Relaxed structures from a DFT study of Ca on Zr's site in PbZrO3 (Pbam)

They can include metastable forms and reference structures, such as a clean host or a free molecule. Learned potentials proposed many of the starting structures, and made any amorphous part.

A periodic cell (CaO48Pb16Zr15, charge -2), relaxed in r2SCAN:
80
Lattice="-5.9157 0 8.2202 5.9157 0 8.2202 0 11.8259 0" pbc="T T T"
O -0.188 9.006 1.785
O 0.222 2.542 1.892
Ca 1.382 4.448 2.004
Zr -1.457 7.422 2.067
O -0.079 11.719 2.43
O -0.024 6.124 2.512
Pb 1.163 1.564 3.913
Pb -1.744 4.539 4.046
Pb 1.643 7.255 3.958
O -1.366 1.76 4.112
O -1.69 7.86 4.128
O 1.311 9.996 4.114
Pb -1.189 10.443 4.136
O 1.725 3.969 4.231
O -2.887 5.881 5.675
O 2.995 5.894 5.841
O 0.015 5.929 5.944
O -0.018 11.795 5.863
O -2.932 11.785 6.032
Zr -1.43 7.384 6.149
Zr 1.54 10.359 6.134
O 2.996 11.786 6.051
Zr -1.524 1.471 6.152
Zr 4.381 1.459 6.157
Zr 1.426 4.437 6.166
Zr -4.391 10.36 6.18
O -2.815 3.038 6.429
O -3.197 8.684 6.393
O -0.17 8.98 6.421
O 0.138 2.851 6.464
O 3.107 3.028 6.547
O 2.811 8.767 6.457
O -4.044 4.917 8.065
O -1.173 1.098 8.226
O 4.733 1.084 8.207
Pb -4.711 1.506 8.222
Pb 1.226 1.52 8.177
Pb -1.797 4.369 8.215
Pb 4.15 4.372 8.184
O 1.817 4.807 8.232
O -1.784 7.092 8.203
O 4.156 7.055 8.234
Pb -4.194 7.381 8.222
Pb 1.761 7.447 8.183
Pb -1.202 10.304 8.167
Pb 4.673 10.285 8.208
O -4.734 10.702 8.222
O 1.171 10.676 8.218
O -2.613 3.109 10.033
O 3.16 3.081 9.984
O 2.709 8.725 10.028
O -0.226 9.06 10.034
O 0.251 2.778 10.05
O -3.156 8.735 10.084
Zr -1.522 1.433 10.262
Zr 4.367 1.448 10.257
Zr 1.433 4.44 10.274
Zr -1.419 7.389 10.281
Zr -4.411 10.338 10.283
Zr 1.499 10.355 10.27
O -3.04 0.059 10.399
O 0.022 5.919 10.369
O 2.921 11.805 10.442
O 2.981 5.892 10.676
O -2.896 6.007 10.738
O 0.003 11.824 10.677
Pb -1.891 4.411 12.175
Pb 1.152 1.454 12.295
O -1.351 1.814 12.335
O 1.643 4.05 12.301
O -1.453 7.796 12.339
O 1.308 9.973 12.343
Pb 1.779 7.393 12.353
Pb -1.149 10.288 12.357
O 0.037 0.028 14.023
O 0.087 6 14.252
Zr 1.424 4.443 14.35
Zr -1.438 7.365 14.351
O 0.133 2.871 14.644
O -0.218 9.053 14.627

A periodic cell (CaO48Pb16Zr15), relaxed in r2SCAN:
80
Lattice="-5.9157 0 8.2202 5.9157 0 8.2202 0 11.8259 0" pbc="T T T"
O -0.289 9.096 1.751
O 0.2 2.565 1.889
Ca 1.334 4.497 2.078
Zr -1.437 7.435 2.092
O 0.036 11.709 2.573
O 0.304 6.497 2.742
Pb 1.974 7.406 3.806
Pb 1.196 1.569 3.986
O -1.352 1.775 4.122
O -1.769 7.832 4.133
O 1.421 9.515 4.145
Pb -1.346 10.441 4.079
O 1.745 3.975 4.258
Pb -1.802 4.463 4.264
O 2.607 6.299 5.627
O -3.022 5.931 5.737
O -0.025 11.716 5.776
O 2.919 0.004 5.981
O -0.179 5.785 6.029
O -2.944 11.804 5.991
Zr -1.44 7.384 6.15
Zr -1.51 1.449 6.154
Zr 4.355 1.449 6.177
Zr 1.371 4.456 6.164
Zr 1.516 10.329 6.159
Zr -4.391 10.362 6.173
O -2.755 3.083 6.359
O -3.153 8.723 6.422
O 0.196 2.8 6.45
O 3.217 3.164 6.471
O -0.114 8.896 6.483
O 2.92 8.891 6.619
O -4.121 4.835 8.095
O -1.178 1.074 8.22
O 4.74 1.094 8.218
Pb 1.229 1.542 8.249
Pb -4.707 1.563 8.224
Pb -1.831 4.348 8.223
O 1.885 4.821 8.197
O 4.196 6.983 8.231
O -1.798 7.082 8.225
Pb -4.201 7.399 8.184
Pb 1.755 7.439 8.159
Pb -1.211 10.292 8.159
Pb 4.599 10.293 8.155
O -4.661 10.668 8.239
O 1.181 10.67 8.213
Pb 4.189 4.329 8.259
O 0.198 2.838 10.011
O 3.086 2.966 9.958
O 2.726 8.669 10.048
O -2.673 3.064 10.095
O -3.251 8.598 10.121
O -0.243 9.082 10.064
Zr -1.321 7.362 10.217
Zr -4.446 10.33 10.236
Zr -1.521 1.413 10.26
Zr 4.391 1.448 10.287
Zr 1.48 4.426 10.27
Zr 1.527 10.354 10.268
O 0.123 5.972 10.36
O 3.079 11.66 10.444
O -2.94 11.742 10.478
O 0.08 0.033 10.649
O 3.135 5.799 10.629
O -2.831 5.98 10.763
Pb -1.864 4.274 12.186
O -1.323 1.779 12.34
O 1.647 4.066 12.301
Pb 1.787 7.443 12.33
O -1.649 7.861 12.316
O 1.359 9.975 12.332
Pb -1.179 10.369 12.288
Pb 1.16 1.491 12.397
O -0.005 11.806 14.049
O -0.144 5.857 14.228
Zr 1.348 4.466 14.362
Zr -1.447 7.426 14.387
O 0.201 2.774 14.598
O -0.148 8.959 14.615

A periodic cell (CaO48Pb16Zr15, charge -1, atomic moments summing to 0.9 μB), relaxed in r2SCAN:
80
Lattice="-5.9157 0 8.2202 5.9157 0 8.2202 0 11.8259 0" pbc="T T T"
O -0.06 8.896 1.702
O 0.266 2.445 1.914
Ca 1.35 4.441 1.979
Zr -1.466 7.441 2.055
O -0.258 11.567 2.471
O -0.125 6.054 2.592
Pb 1.199 1.589 3.948
Pb -1.733 4.523 3.981
Pb 1.557 7.197 4.036
O -1.385 1.778 4.1
O -1.634 8.052 4.118
O 1.299 9.983 4.12
O 1.72 3.984 4.214
Pb -1.098 10.391 4.298
O -2.851 5.909 5.62
O 2.999 5.897 5.827
O -0.003 11.798 5.8
O 0.059 5.994 5.923
O -2.824 11.662 5.934
O 3.024 11.769 6.035
Zr -1.537 1.496 6.13
Zr 4.4 1.481 6.146
Zr 1.423 4.427 6.166
Zr -1.447 7.38 6.18
Zr -4.399 10.365 6.182
Zr 1.579 10.359 6.168
O 0.113 2.852 6.407
O -2.865 3.009 6.405
O -3.264 8.633 6.37
O -0.239 9.061 6.379
O 3.073 3.016 6.547
O 2.791 8.742 6.451
O -4.021 4.926 8.044
O -1.204 1.123 8.205
O 4.725 1.094 8.218
Pb -4.708 1.482 8.215
Pb 1.225 1.498 8.192
Pb -1.777 4.381 8.206
Pb 4.148 4.359 8.159
O 1.804 4.802 8.229
O 4.183 7.039 8.233
O -1.772 7.083 8.189
Pb -4.217 7.366 8.234
Pb 1.756 7.448 8.226
Pb -1.215 10.294 8.227
O -4.719 10.745 8.225
O 1.169 10.724 8.2
Pb 4.674 10.281 8.251
O 2.831 8.846 9.942
O -0.1 8.952 9.927
O 3.207 3.14 10.019
O -2.584 3.171 10.037
O -3.02 8.858 10.039
O 0.294 2.714 10.095
Zr -1.567 1.422 10.248
Zr 4.339 1.436 10.269
Zr 1.415 4.46 10.268
O -0.07 5.839 10.348
Zr -1.427 7.402 10.301
Zr -4.4 10.304 10.288
Zr 1.489 10.342 10.279
O 2.749 0.128 10.423
O -3.179 0.161 10.387
O -0.111 11.75 10.638
O 2.923 5.97 10.666
O -2.969 6.068 10.718
Pb -1.874 4.406 12.12
Pb 1.173 1.474 12.161
O -1.404 1.801 12.319
O 1.622 4.071 12.288
O -1.384 7.794 12.334
O 1.286 9.982 12.332
Pb 1.673 7.396 12.463
Pb -1.172 10.319 12.452
O 0.054 0.047 14.029
O 0.161 6.075 14.236
Zr 1.421 4.425 14.33
Zr -1.446 7.357 14.356
O -0.247 9.085 14.618
O 0.073 2.938 14.663

A periodic cell (CaO96Pb32Zr31, charge -2), relaxed in r2SCAN:
160
Lattice="0 11.8259 -8.2202 0 -11.8259 -8.2202 -11.8314 0 -8.2202" pbc="T T T"
O -8.945 0.057 -22.505
Pb -10.651 1.602 -20.738
O -10.498 -1.828 -20.56
O -10.12 3.961 -20.446
O -5.895 0.004 -18.878
O -11.798 -5.884 -18.719
O -8.825 -0.048 -18.601
Zr -10.401 -7.381 -18.532
Zr -10.294 -1.457 -18.518
Zr -7.456 1.471 -18.505
Zr -10.402 4.444 -18.493
O -9.087 -3.133 -18.296
O -6.12 -2.795 -18.286
O -5.732 2.825 -18.254
O -11.664 -8.969 -18.242
O -11.682 2.851 -18.186
O -8.711 3.045 -18.139
O -9.944 -6.91 -16.607
Pb -7.681 -7.433 -16.452
O -7.693 -4.739 -16.464
Pb -10.074 -4.414 -16.471
Pb -7.141 -1.527 -16.469
O -4.726 -1.129 -16.456
O -1.202 1.11 -16.467
Pb -10.603 1.529 -16.46
Pb -4.696 1.518 -16.461
Pb -7.644 4.39 -16.452
Pb -10.063 7.454 -16.463
Pb -10.611 -10.334 -16.444
O -10.645 -1.168 -16.444
O -7.058 1.105 -16.446
O -10.028 4.823 -16.435
O -7.684 7.055 -16.446
O -6.104 -2.789 -14.673
O -11.633 2.833 -14.677
O -5.714 2.821 -14.656
O -8.671 3.085 -14.676
O -2.758 3.093 -14.667
O -11.59 -9.306 -14.555
O -8.528 -8.71 -14.646
O -9.052 -3.081 -14.599
O -3.144 -3.107 -14.634
O -9.051 8.74 -14.649
Ca -10.456 -7.371 -14.454
Zr -4.483 -7.387 -14.408
Zr -7.326 -4.441 -14.372
Zr -10.291 -1.472 -14.393
Zr -4.393 -1.479 -14.394
Zr -7.438 1.461 -14.398
Zr -1.55 1.454 -14.402
Zr -10.396 4.447 -14.401
Zr -4.481 4.443 -14.382
Zr -7.326 7.384 -14.406
Zr -10.309 10.352 -14.385
O -5.882 -5.903 -14.296
O -8.876 0.014 -14.253
O -5.895 5.919 -14.265
O -2.989 -0.02 -14.217
O -0.118 -0.164 -14.053
O -2.95 -5.928 -14.019
O -11.8 0.05 -14.013
O -5.909 -0.002 -14.009
O -8.854 5.917 -14.008
O -2.941 5.911 -13.991
O -8.815 -5.812 -13.91
Pb -7.8 -7.422 -12.471
Pb -10.213 -4.575 -12.472
Pb -4.768 -10.347 -12.373
Pb -1.786 -7.362 -12.357
Pb -7.089 -1.49 -12.353
O -7.239 1.825 -12.352
O -10.158 4.048 -12.371
O -4.286 4.065 -12.351
Pb -7.703 4.451 -12.354
Pb -1.732 4.549 -12.373
O -7.497 7.788 -12.356
O -7.275 -10.036 -12.335
O -4.267 -7.737 -12.337
Pb -4.125 -4.446 -12.333
O -1.629 -4.086 -12.348
O -7.324 -4.019 -12.331
O -4.608 -1.873 -12.336
O -10.517 -1.797 -12.337
Pb -1.173 -1.415 -12.313
Pb -10.645 1.437 -12.344
Pb -4.745 1.452 -12.329
O -1.33 1.783 -12.335
Pb -10.022 7.386 -12.338
Pb -4.131 7.41 -12.332
O -4.587 9.975 -12.339
Pb -7.065 10.358 -12.295
O -8.828 5.919 -10.773
O -8.871 -5.897 -10.656
O -11.808 0.034 -10.656
O -5.913 -0.013 -10.682
O -2.918 5.885 -10.703
O -2.925 -5.937 -10.644
O -0.04 -0.055 -10.586
O -0.007 5.922 -10.506
O -5.858 -5.869 -10.371
O -8.867 0 -10.444
O -2.979 0.015 -10.436
O -5.878 5.933 -10.437
Zr -4.501 -7.376 -10.298
Zr -7.358 -4.459 -10.33
Zr -1.409 -4.443 -10.295
Zr -10.289 -1.478 -10.3
Zr -4.388 -1.471 -10.284
Zr -7.447 1.464 -10.299
Zr -1.515 1.471 -10.299
Zr -4.474 4.435 -10.308
Zr -7.329 7.373 -10.302
Zr -1.43 7.406 -10.283
Zr -4.37 10.369 -10.286
O -3.147 -3.102 -10.052
O -5.7 2.8 -10.085
O -8.67 3.089 -10.073
O -2.767 -8.734 -10.013
O -8.99 -3.024 -9.98
O -6.081 -2.824 -9.966
O -0.172 -2.841 -10.034
O -2.782 3.072 -10.009
O -3.176 8.712 -10.018
O -0.18 9.012 -10.036
Pb -1.776 -7.447 -8.271
Pb -4.209 -4.393 -8.267
Pb -7.152 -1.57 -8.263
Pb -1.197 -1.488 -8.279
Pb -4.665 1.52 -8.267
O -4.106 -7.045 -8.228
O -1.752 -4.775 -8.228
O -10.659 -1.117 -8.232
O -4.717 -1.091 -8.233
O -7.058 1.143 -8.249
O -1.195 1.116 -8.219
Pb -1.727 4.366 -8.249
O -4.13 4.772 -8.242
O -1.785 7.037 -8.238
Pb -4.182 7.423 -8.209
Pb -1.192 10.312 -8.181
O -6.097 -2.818 -6.461
O -0.135 8.926 -6.472
O -3.21 -3.097 -6.43
O -0.246 -2.723 -6.361
O -5.642 2.754 -6.364
O -2.733 3.113 -6.424
Zr -1.456 -4.388 -6.178
Zr -4.394 -1.455 -6.186
Zr -7.433 1.446 -6.2
Zr -1.522 1.471 -6.174
Zr -1.416 7.368 -6.172
O -2.955 0.008 -6.005
O -0.004 5.889 -6.003
O -5.918 -0.021 -5.768
O -0.022 -5.684 -5.733
Pb -1.159 -1.454 -4.15
O -1.717 -3.985 -4.093
O -1.318 1.858 -4.122
O -2.944 -0.005 -2.24
Zr -1.522 1.463 -2.078

A periodic cell (CaO96Pb32Zr31), relaxed in r2SCAN:
160
Lattice="0 11.8259 -8.2202 0 -11.8259 -8.2202 -11.8314 0 -8.2202" pbc="T T T"
O -8.919 0.034 -22.505
Pb -10.652 1.607 -20.737
O -10.479 -1.838 -20.564
O -10.129 3.944 -20.433
O -5.91 -0.011 -18.858
O -8.836 -0.027 -18.591
Zr -10.423 -7.392 -18.521
Zr -10.291 -1.463 -18.529
Zr -7.458 1.487 -18.485
Zr -10.447 4.466 -18.507
O -9.062 -3.118 -18.298
O -6.124 -2.802 -18.313
O -11.661 2.835 -18.199
O -5.712 2.79 -18.233
O -8.651 3.144 -18.208
O -9.989 -6.951 -16.571
O -7.682 -4.735 -16.458
Pb -10.1 -4.416 -16.526
Pb -7.137 -1.494 -16.498
O -1.17 1.085 -16.478
Pb -10.603 1.554 -16.478
O -10.008 4.799 -16.465
O -7.712 6.956 -16.485
Pb -10.099 7.451 -16.465
Pb -10.614 -10.311 -16.395
Pb -7.727 -7.472 -16.439
O -10.593 -1.198 -16.421
O -4.744 -1.173 -16.447
O -7.099 1.094 -16.43
Pb -4.692 1.545 -16.41
Pb -7.604 4.362 -16.391
O -11.638 2.81 -14.688
O -2.822 3.011 -14.721
O -9.019 8.741 -14.693
O -8.553 -8.708 -14.57
O -9.158 -3.197 -14.556
O -3.172 -3.146 -14.605
O -6.139 -2.772 -14.612
O -5.746 2.835 -14.645
O -8.704 3.042 -14.647
O -11.616 -9.263 -14.54
Ca -10.507 -7.305 -14.388
Zr -7.249 -4.458 -14.45
Zr -10.356 -1.48 -14.428
Zr -4.389 -1.476 -14.377
Zr -7.457 1.438 -14.381
Zr -1.549 1.443 -14.399
Zr -10.395 4.43 -14.413
Zr -4.465 4.435 -14.367
Zr -7.327 7.362 -14.424
Zr -10.289 10.338 -14.384
O -5.865 -5.908 -14.268
O -5.855 5.931 -14.286
O -8.849 -0.085 -14.161
O -2.938 -0.079 -14.236
O -0.094 -0.168 -14.081
O -2.947 -5.957 -13.991
O -5.893 0.007 -14.016
O -2.831 5.845 -14.031
O -8.851 5.896 -14.031
O -8.772 -5.828 -13.905
O -11.745 -0.005 -13.875
O -11.544 -5.312 -13.7
Pb -9.863 -4.405 -12.641
Pb -7.793 -7.528 -12.494
Pb -4.081 -4.435 -12.369
Pb -7.131 -1.439 -12.401
Pb -1.173 -1.425 -12.354
O -10.179 4.087 -12.369
Pb -10.039 7.344 -12.35
O -7.504 7.752 -12.377
Pb -4.75 -10.35 -12.323
O -7.258 -10.04 -12.322
O -4.288 -7.758 -12.313
Pb -1.794 -7.385 -12.295
O -1.654 -4.108 -12.327
O -7.55 -3.974 -12.346
O -10.417 -2.305 -12.297
O -4.572 -1.863 -12.326
Pb -10.615 1.452 -12.285
Pb -4.758 1.471 -12.279
O -1.341 1.744 -12.329
O -7.241 1.805 -12.34
O -4.272 4.063 -12.336
Pb -7.729 4.431 -12.32
Pb -4.155 7.409 -12.332
O -4.576 9.956 -12.333
Pb -7.059 10.347 -12.272
Pb -1.808 4.465 -12.182
O -9.222 -5.555 -10.847
O -11.813 -0.069 -10.758
O -8.872 5.933 -10.736
O -3.006 5.905 -10.663
O -2.98 -5.92 -10.595
O -0.051 -0.083 -10.563
O -5.946 -0.045 -10.639
O -0.015 -5.933 -10.489
O -8.927 -0.007 -10.529
O -6.025 -5.964 -10.399
O -3.01 0.041 -10.418
O -0.188 5.786 -10.401
O -5.94 5.889 -10.434
Zr -4.55 -7.362 -10.292
Zr -1.414 -4.452 -10.258
Zr -7.361 -4.407 -10.291
Zr -10.329 -1.523 -10.259
Zr -4.387 -1.477 -10.287
Zr -7.479 1.428 -10.298
Zr -1.516 1.441 -10.282
Zr -4.521 4.439 -10.272
Zr -7.342 7.377 -10.318
Zr -1.448 7.398 -10.271
Zr -4.374 10.361 -10.271
O -11.634 2.792 -10.054
O -5.691 2.754 -10.106
O -8.663 3.097 -10.089
O -2.728 3.117 -10.085
O -2.763 -8.758 -10.022
O -3.099 -3.072 -9.99
O -6.044 -2.896 -9.969
O -0.132 -2.883 -10.021
O -3.174 8.714 -9.98
O -0.134 8.918 -9.938
O -8.909 -2.934 -9.834
Pb -1.819 -7.472 -8.266
Pb -7.173 -1.574 -8.255
Pb -1.257 -1.527 -8.319
Pb -4.689 1.51 -8.265
Pb -1.714 4.397 -8.258
O -4.131 -7.067 -8.231
O -1.668 -4.772 -8.17
Pb -4.173 -4.397 -8.218
O -10.655 -1.114 -8.237
O -4.686 -1.104 -8.225
O -1.17 1.089 -8.201
O -7.091 1.172 -8.243
O -4.141 4.716 -8.227
O -1.826 7.005 -8.211
Pb -4.167 7.425 -8.213
Pb -1.207 10.301 -8.132
O -6.075 -2.853 -6.497
O -3.182 -3.124 -6.391
O -0.33 -2.648 -6.381
O -5.669 2.761 -6.352
O -2.76 3.052 -6.387
O -0.141 8.914 -6.443
Zr -4.396 -1.465 -6.189
Zr -7.423 1.435 -6.187
Zr -1.502 1.483 -6.162
Zr -4.465 4.404 -6.167
Zr -1.415 7.342 -6.161
Zr -1.442 -4.369 -6.109
O -2.866 -0.079 -5.959
O -0.005 5.872 -6.019
O -5.897 -0.025 -5.775
Pb -1.346 -1.388 -4.193
O -1.786 -3.98 -4.058
O -1.32 1.846 -4.115
O -2.93 -0.03 -2.273
Zr -1.514 1.449 -2.075

A periodic cell (CaO96Pb32Zr31, charge -1, atomic moments summing to 0.9 μB), relaxed in r2SCAN:
160
Lattice="0 11.8259 -8.2202 0 -11.8259 -8.2202 -11.8314 0 -8.2202" pbc="T T T"
O -8.98 0.102 -22.505
Pb -10.634 1.606 -20.732
O -10.507 -1.82 -20.555
O -10.108 3.948 -20.447
O -5.886 0.012 -18.877
O -11.811 5.938 -18.752
O -11.768 -5.864 -18.726
O -8.81 -0.049 -18.602
Zr -10.283 -1.451 -18.507
Zr -7.44 1.482 -18.503
Zr -10.39 4.438 -18.486
O -9.088 -3.136 -18.293
O -6.129 -2.78 -18.274
O -11.669 -8.955 -18.245
O -5.743 2.844 -18.244
O -11.68 2.859 -18.196
O -8.71 3.046 -18.133
O -9.933 -6.902 -16.609
Pb -7.678 -7.419 -16.464
O -7.686 -4.77 -16.464
Pb -10.064 -4.407 -16.462
O -4.715 -1.108 -16.456
O -1.196 1.114 -16.466
Pb -10.594 1.518 -16.455
Pb -4.681 1.517 -16.458
Pb -7.635 4.393 -16.454
Pb -10.608 -10.342 -16.448
Pb -7.124 -1.528 -16.448
O -10.636 -1.145 -16.441
O -7.055 1.109 -16.442
O -10.024 4.827 -16.436
O -7.679 7.037 -16.448
Pb -10.057 7.461 -16.441
O -3.092 -3.065 -14.656
O -6.046 -2.83 -14.724
O -11.603 2.812 -14.656
O -8.637 3.119 -14.665
O -2.721 3.122 -14.655
O -9.009 8.778 -14.669
O -8.487 -8.669 -14.63
O -8.994 -3.034 -14.638
O -5.676 2.788 -14.628
O -11.564 -9.324 -14.542
Ca -10.454 -7.369 -14.46
Zr -4.484 -7.376 -14.407
Zr -7.325 -4.426 -14.361
Zr -10.286 -1.476 -14.384
Zr -4.386 -1.482 -14.387
Zr -7.436 1.46 -14.399
Zr -1.543 1.453 -14.398
Zr -4.474 4.448 -14.382
Zr -10.395 4.452 -14.402
Zr -7.321 7.386 -14.399
Zr -10.304 10.352 -14.377
O -5.92 -5.939 -14.293
O -5.92 5.888 -14.263
O -3.04 0.037 -14.216
O -8.92 0.064 -14.237
O -0.158 -0.203 -14.081
O -2.971 -5.9 -14.017
O -11.828 0.026 -14.017
O -5.949 -0.04 -14.003
O -8.873 5.945 -14.006
O -2.962 5.93 -13.978
O -8.836 -5.785 -13.902
Pb -7.799 -7.42 -12.506
Pb -4.749 -10.335 -12.405
Pb -1.788 -7.377 -12.388
Pb -10.237 -4.602 -12.428
Pb -10.633 1.436 -12.378
Pb -4.73 1.466 -12.372
O -7.241 1.836 -12.352
O -10.144 4.051 -12.372
Pb -7.697 4.446 -12.378
Pb -1.705 4.563 -12.409
O -7.478 7.799 -12.355
O -7.284 -10.013 -12.335
O -4.26 -7.74 -12.337
Pb -4.131 -4.452 -12.29
O -1.612 -4.066 -12.341
O -7.289 -4.001 -12.33
O -4.606 -1.876 -12.333
O -10.514 -1.805 -12.334
Pb -7.087 -1.46 -12.308
Pb -1.17 -1.411 -12.276
O -1.327 1.777 -12.336
O -4.288 4.057 -12.349
Pb -10.028 7.373 -12.306
Pb -4.134 7.395 -12.284
O -4.593 9.978 -12.337
Pb -7.058 10.365 -12.26
O -8.813 5.921 -10.781
O -8.868 -5.891 -10.676
O -11.795 0.043 -10.663
O -5.911 -0.012 -10.685
O -2.905 5.884 -10.71
O -2.913 -5.936 -10.644
O -0.035 -0.054 -10.579
O -8.854 0.001 -10.457
O -5.836 -5.848 -10.381
O -2.963 0.009 -10.439
O -5.846 5.956 -10.437
Zr -4.497 -7.379 -10.297
Zr -7.352 -4.456 -10.327
Zr -1.4 -4.451 -10.287
Zr -10.277 -1.473 -10.293
Zr -4.379 -1.462 -10.28
Zr -7.436 1.476 -10.298
Zr -1.509 1.48 -10.297
Zr -10.393 4.44 -10.316
Zr -4.464 4.427 -10.309
Zr -7.32 7.37 -10.299
Zr -1.425 7.4 -10.274
Zr -4.361 10.378 -10.279
O -5.707 2.814 -10.076
O -8.671 3.091 -10.067
O -0.192 9.031 -10.055
O -2.776 -8.742 -10.007
O -3.15 -3.106 -10.049
O -8.99 -3.031 -9.985
O -6.082 -2.815 -9.955
O -0.176 -2.831 -10.018
O -2.788 3.065 -9.994
O -3.188 8.697 -10.025
Pb -1.772 -7.446 -8.281
Pb -4.201 -4.386 -8.258
Pb -7.138 -1.571 -8.251
Pb -1.183 -1.503 -8.262
Pb -4.651 1.513 -8.262
O -4.102 -7.048 -8.227
O -1.738 -4.794 -8.223
O -10.652 -1.106 -8.235
O -4.716 -1.073 -8.232
O -7.061 1.149 -8.244
O -1.191 1.128 -8.217
Pb -1.728 4.369 -8.243
O -4.122 4.774 -8.236
O -1.773 7.025 -8.238
Pb -4.184 7.435 -8.191
Pb -1.183 10.314 -8.153
O -3.16 -3.054 -6.457
O -6.06 -2.843 -6.498
O -0.088 8.892 -6.497
O -0.194 -2.769 -6.393
O -2.7 3.146 -6.407
O -5.61 2.734 -6.347
Zr -1.455 -4.387 -6.17
Zr -4.39 -1.458 -6.179
Zr -7.428 1.444 -6.202
Zr -1.522 1.463 -6.173
Zr -1.413 7.375 -6.164
O -3.01 0.065 -6
O -0.03 5.86 -5.999
O -5.949 -0.037 -5.766
O -0.066 -5.734 -5.692
O -1.709 -3.97 -4.088
Pb -1.149 -1.458 -4.086
O -1.327 1.868 -4.123
O -2.912 -0.026 -2.248
Zr -1.513 1.472 -2.079

A periodic cell (CaO48Pb16Zr15), relaxed in r2SCAN:
80
Lattice="-5.9157 0 8.2202 5.9157 0 8.2202 0 11.8259 0" pbc="T T T"
O -0.008 8.873 1.614
O 0.297 2.391 1.925
Ca 1.333 4.447 1.97
Zr -1.462 7.481 2.047
O -0.124 6.099 2.638
O -0.412 11.427 2.636
Pb 1.264 1.613 3.95
Pb -1.702 4.531 3.949
Pb 1.575 7.2 4.022
O -1.378 1.823 4.089
O -1.571 8.323 4.086
O 1.297 9.957 4.138
O 1.726 4.011 4.207
Pb -0.993 10.385 4.456
O -2.807 5.939 5.562
O 0.081 0.011 5.745
O -2.609 11.445 5.676
O 3.044 5.868 5.853
O 0.083 6.029 5.915
Zr -1.483 1.524 6.101
O 3.095 11.747 6.057
Zr 1.433 4.444 6.161
Zr -1.459 7.393 6.169
Zr -4.386 10.341 6.155
Zr 1.654 10.368 6.195
O -0.283 9.155 6.319
O 0.105 2.861 6.393
O -2.866 2.977 6.386
O -3.277 8.601 6.356
O 2.817 8.73 6.445
O 3.07 2.988 6.547
O -4.002 4.925 8.027
Pb 4.153 4.352 8.131
O -1.242 1.103 8.176
O 4.768 1.077 8.232
Pb -4.673 1.487 8.208
Pb 1.251 1.501 8.214
Pb -1.771 4.367 8.217
O 1.811 4.806 8.22
O -1.721 7.131 8.162
O 4.219 7.053 8.235
Pb -4.236 7.362 8.218
Pb 1.778 7.42 8.233
Pb 4.683 10.274 8.213
O 1.172 10.711 8.185
O -4.657 10.769 8.21
Pb -1.222 10.296 8.264
O 2.853 8.872 9.896
O -0.094 8.959 9.937
O 3.217 3.129 10.002
O -2.594 3.167 10.033
O 0.283 2.728 10.072
O -3.007 8.88 10.077
Zr -1.581 1.411 10.232
Zr 4.34 1.426 10.284
Zr 1.436 4.461 10.258
O -0.043 5.852 10.344
Zr -1.417 7.393 10.285
Zr -4.407 10.281 10.281
Zr 1.504 10.342 10.267
O -3.219 0.175 10.392
O 2.698 0.176 10.374
O -0.131 11.744 10.599
O 2.937 6.004 10.656
O -2.953 6.061 10.678
Pb 1.184 1.476 12.116
Pb -1.864 4.394 12.098
O -1.402 1.785 12.311
O 1.637 4.082 12.272
O -1.354 7.78 12.329
O 1.262 9.979 12.31
Pb -1.158 10.3 12.4
Pb 1.592 7.372 12.453
O 0.146 0.087 14.042
O 0.212 6.099 14.222
Zr 1.445 4.415 14.313
Zr -1.473 1.487 14.367
Zr -1.433 7.349 14.353
O -0.202 9.085 14.602
O 0.066 2.977 14.657

A periodic cell (CaO48Pb16Zr15), relaxed in HSE06:
80
Lattice="-5.9157 0 8.2202 5.9157 0 8.2202 0 11.8259 0" pbc="T T T"
O -0.288 9.093 1.765
O 0.193 2.574 1.907
Ca 1.325 4.51 2.082
Zr -1.425 7.437 2.104
O 0.044 11.702 2.561
O 0.322 6.528 2.745
Pb 2.002 7.411 3.8
Pb 1.16 1.577 3.976
O -1.351 1.732 4.122
O -1.764 7.811 4.139
O 1.44 9.507 4.149
Pb -1.307 10.459 4.076
O 1.728 3.984 4.254
Pb -1.862 4.466 4.273
O 2.604 6.307 5.609
O -3.023 5.926 5.759
O -0.028 11.7 5.793
O -0.183 5.783 6.045
O -2.945 11.803 6.004
O 2.923 11.821 5.996
Zr -1.519 1.439 6.151
Zr 4.342 1.438 6.172
Zr 1.355 4.462 6.156
Zr -1.428 7.378 6.155
Zr 1.528 10.329 6.162
Zr -4.383 10.369 6.171
O -2.759 3.068 6.341
O 0.189 2.809 6.428
O -3.158 8.724 6.408
O 3.208 3.145 6.462
O -0.116 8.89 6.479
O 2.921 8.892 6.624
O -4.136 4.787 8.095
O -1.176 1.115 8.218
O 4.738 1.127 8.216
Pb -4.751 1.588 8.225
Pb 1.191 1.568 8.241
Pb -1.872 4.319 8.212
Pb 4.148 4.307 8.25
O 1.876 4.786 8.19
O 4.198 7.02 8.232
O -1.794 7.11 8.227
Pb -4.16 7.423 8.178
Pb 1.806 7.458 8.182
Pb -1.16 10.274 8.158
Pb 4.64 10.274 8.158
O -4.661 10.627 8.237
O 1.192 10.634 8.214
O 0.21 2.839 10.026
O 3.096 2.975 9.976
O -2.664 3.056 10.111
O -3.247 8.608 10.122
O 2.743 8.688 10.071
O -0.221 9.059 10.073
Zr -1.314 7.353 10.222
Zr -4.433 10.334 10.231
Zr -1.528 1.399 10.262
Zr 4.381 1.452 10.285
Zr 1.472 4.434 10.272
Zr 1.541 10.363 10.271
O 0.11 5.956 10.354
O 3.072 11.675 10.434
O -2.943 11.746 10.457
O 0.072 0.023 10.629
O 3.132 5.808 10.617
O -2.831 5.984 10.757
Pb -1.9 4.27 12.17
O -1.322 1.754 12.338
O 1.644 4.091 12.304
Pb 1.828 7.45 12.342
O -1.643 7.858 12.312
O 1.359 9.997 12.332
Pb -1.14 10.361 12.285
Pb 1.115 1.496 12.402
O -0.001 11.808 14.066
O -0.145 5.868 14.236
Zr 1.325 4.48 14.365
Zr -1.443 7.428 14.38
O 0.194 2.782 14.578
O -0.153 8.957 14.596
